Relaxed structures: In3Al3P5Sb

Biaxial strain was applied to In3Al3P5Sb in the (10-10) plane. Positive strain is tensile. Indices refer to the conventional cell of the ordered crystal (P3m1). The atoms and the rest of the lattice relaxed, so that the only stress is the imposed one.

In3Al3P5Sb (P3m1), relaxed in PBEsol (VASP):
{"group": "P3m1", "cell": {"a": 4.065, "c": 20.186}, "sites": [["Al", "1a", 0, 0, 0.3154], ["Al", "1c", "2/3", "1/3", 0.1644], ["Al", "1c", "2/3", "1/3", 0.6722], ["In", "1a", 0, 0, 0.8339], ["In", "1b", "1/3", "2/3", 0.0043], ["In", "1b", "1/3", "2/3", 0.5132], ["P", "1a", 0, 0, 0.9593], ["P", "1b", "1/3", "2/3", 0.1307], ["P", "1b", "1/3", "2/3", 0.6384], ["P", "1c", "2/3", "1/3", 0.2823], ["P", "1c", "2/3", "1/3", 0.7889], ["Sb", "1a", 0, 0, 0.447]]}

In3Al3P5Sb (P3m1), -3% biaxial strain in the (10-10) plane, relaxed in r2SCAN (VASP):
{"group": "Cm", "cell": {"a": 7.231, "b": 3.958, "c": 19.63, "beta": 90.99}, "sites": [["Al", "2a", 0.1647, 0.5, 0.3143], ["Al", "2a", 0.3325, 0, 0.164], ["Al", "2a", 0.3353, 0, 0.6713], ["In", "2a", 0.1637, 0.5, 0.833], ["In", "2a", 0.4934, 0.5, 0.5123], ["In", "2a", 0.4971, 0.5, 0.0038], ["P", "2a", 0.0023, 0, 0.1322], ["P", "2a", 0.0049, 0, 0.6394], ["P", "2a", 0.1689, 0.5, 0.9602], ["P", "2a", 0.3347, 0, 0.2832], ["P", "2a", 0.3357, 0, 0.7893], ["Sb", "2a", 0.1668, 0.5, 0.447]]}

In3Al3P5Sb (P3m1), -3% biaxial strain in the (10-10) plane, relaxed in PBEsol (VASP):
{"group": "Cm", "cell": {"a": 7.223, "b": 3.943, "c": 19.581, "beta": 91.05}, "sites": [["Al", "2a", 0.164, 0.5, 0.3133], ["Al", "2a", 0.3321, 0, 0.1635], ["Al", "2a", 0.3357, 0, 0.6712], ["In", "2a", 0.1638, 0.5, 0.8333], ["In", "2a", 0.4924, 0.5, 0.5126], ["In", "2a", 0.4971, 0.5, 0.0041], ["P", "2a", 0.0027, 0, 0.1324], ["P", "2a", 0.0059, 0, 0.6396], ["P", "2a", 0.1693, 0.5, 0.9605], ["P", "2a", 0.3349, 0, 0.2833], ["P", "2a", 0.336, 0, 0.7897], ["Sb", "2a", 0.1662, 0.5, 0.4466]]}

In3Al3P5Sb (P3m1), -1.5% biaxial strain in the (10-10) plane, relaxed in r2SCAN (VASP):
{"group": "Cm", "cell": {"a": 7.148, "b": 4.019, "c": 19.933, "beta": 90.5}, "sites": [["Al", "2a", 0.1659, 0.5, 0.3159], ["Al", "2a", 0.3329, 0, 0.1646], ["Al", "2a", 0.334, 0, 0.6716], ["In", "2a", 0.1651, 0.5, 0.8331], ["In", "2a", 0.4972, 0.5, 0.5124], ["In", "2a", 0.4984, 0.5, 0.0039], ["P", "2a", 0.001, 0, 0.1314], ["P", "2a", 0.002, 0, 0.6387], ["P", "2a", 0.1676, 0.5, 0.9595], ["P", "2a", 0.3341, 0, 0.2829], ["P", "2a", 0.3344, 0, 0.7888], ["Sb", "2a", 0.1673, 0.5, 0.4474]]}

In3Al3P5Sb (P3m1), -1.5% biaxial strain in the (10-10) plane, relaxed in PBEsol (VASP):
{"group": "Cm", "cell": {"a": 7.133, "b": 4.004, "c": 19.884, "beta": 90.55}, "sites": [["Al", "2a", 0.1661, 0.5, 0.3143], ["Al", "2a", 0.3329, 0, 0.164], ["Al", "2a", 0.3338, 0, 0.6718], ["In", "2a", 0.1651, 0.5, 0.8337], ["In", "2a", 0.4962, 0.5, 0.5129], ["In", "2a", 0.4984, 0.5, 0.0042], ["P", "2a", 0.0015, 0, 0.1315], ["P", "2a", 0.0022, 0, 0.639], ["P", "2a", 0.1678, 0.5, 0.9599], ["P", "2a", 0.3344, 0, 0.7893], ["P", "2a", 0.3349, 0, 0.2828], ["Sb", "2a", 0.1667, 0.5, 0.4468]]}

In3Al3P5Sb (P3m1), +1.5% biaxial strain in the (10-10) plane, relaxed in r2SCAN (VASP):
{"group": "Cm", "cell": {"a": 6.992, "b": 4.142, "c": 20.541, "beta": 90.49}, "sites": [["Al", "2a", 0.1664, 0.5, 0.1654], ["Al", "2a", 0.1668, 0.5, 0.6723], ["Al", "2a", 0.3329, 0, 0.3171], ["In", "2a", 0.332, 0, 0.8336], ["In", "2a", 0.4973, 0.5, 0.5126], ["In", "2a", 0.4986, 0.5, 0.0042], ["P", "2a", 0.001, 0, 0.1304], ["P", "2a", 0.0013, 0, 0.6376], ["P", "2a", 0.1677, 0.5, 0.2822], ["P", "2a", 0.1677, 0.5, 0.7881], ["P", "2a", 0.3343, 0, 0.9587], ["Sb", "2a", 0.334, 0, 0.4476]]}

In3Al3P5Sb (P3m1), +1.5% biaxial strain in the (10-10) plane, relaxed in PBEsol (VASP):
{"group": "Cm", "cell": {"a": 6.954, "b": 4.126, "c": 20.49, "beta": 90.54}, "sites": [["Al", "2a", 0.1663, 0.5, 0.1647], ["Al", "2a", 0.1667, 0.5, 0.6727], ["Al", "2a", 0.333, 0, 0.3158], ["In", "2a", 0.3318, 0, 0.8342], ["In", "2a", 0.4965, 0.5, 0.5136], ["In", "2a", 0.4985, 0.5, 0.0044], ["P", "2a", 0.0014, 0, 0.1302], ["P", "2a", 0.0016, 0, 0.638], ["P", "2a", 0.1677, 0.5, 0.7886], ["P", "2a", 0.1684, 0.5, 0.2819], ["P", "2a", 0.3344, 0, 0.9589], ["Sb", "2a", 0.3336, 0, 0.447]]}

In3Al3P5Sb (P3m1), +3% biaxial strain in the (10-10) plane, relaxed in r2SCAN (VASP):
{"group": "Cm", "cell": {"a": 6.922, "b": 4.203, "c": 20.845, "beta": 90.92}, "sites": [["Al", "2a", 0.1662, 0.5, 0.1656], ["Al", "2a", 0.167, 0.5, 0.6728], ["Al", "2a", 0.3325, 0, 0.3172], ["In", "2a", 0.3307, 0, 0.8339], ["In", "2a", 0.4951, 0.5, 0.5129], ["In", "2a", 0.497, 0.5, 0.0043], ["P", "2a", 0.0018, 0, 0.1301], ["P", "2a", 0.0026, 0, 0.6374], ["P", "2a", 0.1685, 0.5, 0.2818], ["P", "2a", 0.1687, 0.5, 0.7879], ["P", "2a", 0.335, 0, 0.9585], ["Sb", "2a", 0.3349, 0, 0.4476]]}

In3Al3P5Sb (P3m1), +3% biaxial strain in the (10-10) plane, relaxed in PBEsol (VASP):
{"group": "Cm", "cell": {"a": 6.87, "b": 4.187, "c": 20.793, "beta": 91.01}, "sites": [["Al", "2a", 0.1654, 0.5, 0.1648], ["Al", "2a", 0.1664, 0.5, 0.6733], ["Al", "2a", 0.332, 0, 0.3159], ["In", "2a", 0.3304, 0, 0.8345], ["In", "2a", 0.4941, 0.5, 0.514], ["In", "2a", 0.4972, 0.5, 0.0045], ["P", "2a", 0.0021, 0, 0.1297], ["P", "2a", 0.0031, 0, 0.6378], ["P", "2a", 0.169, 0.5, 0.7884], ["P", "2a", 0.1692, 0.5, 0.2814], ["P", "2a", 0.3357, 0, 0.9586], ["Sb", "2a", 0.3354, 0, 0.4471]]}

In3Al3P5Sb (P3m1), +3% biaxial strain in the (10-10) plane, other dimensions held, relaxed in r2SCAN (VASP):
{"group": "Cm", "cell": {"a": 7.068, "b": 4.203, "c": 20.844, "beta": 90.0}, "sites": [["Al", "2a", 0.1662, 0.5, 0.1656], ["Al", "2a", 0.1676, 0.5, 0.6726], ["Al", "2a", 0.3317, 0, 0.3177], ["In", "2a", 0.3313, 0, 0.8334], ["In", "2a", 0.4977, 0.5, 0.0038], ["In", "2a", 0.4978, 0.5, 0.5123], ["P", "2a", 0.0009, 0, 0.1301], ["P", "2a", 0.0023, 0, 0.6374], ["P", "2a", 0.1664, 0.5, 0.2821], ["P", "2a", 0.1679, 0.5, 0.7881], ["P", "2a", 0.3343, 0, 0.9586], ["Sb", "2a", 0.3359, 0, 0.4483]]}

In3Al3P5Sb (P3m1), +3% biaxial strain in the (10-10) plane, other dimensions held, relaxed in PBEsol (VASP):
{"group": "Cm", "cell": {"a": 7.042, "b": 4.187, "c": 20.792, "beta": 90.0}, "sites": [["Al", "2a", 0.1658, 0.5, 0.1649], ["Al", "2a", 0.1672, 0.5, 0.6729], ["Al", "2a", 0.3309, 0, 0.3167], ["In", "2a", 0.3314, 0, 0.8338], ["In", "2a", 0.4979, 0.5, 0.0038], ["In", "2a", 0.4979, 0.5, 0.5131], ["P", "2a", 0.001, 0, 0.1297], ["P", "2a", 0.0024, 0, 0.6377], ["P", "2a", 0.1665, 0.5, 0.2819], ["P", "2a", 0.1682, 0.5, 0.7886], ["P", "2a", 0.3346, 0, 0.9587], ["Sb", "2a", 0.3363, 0, 0.4481]]}
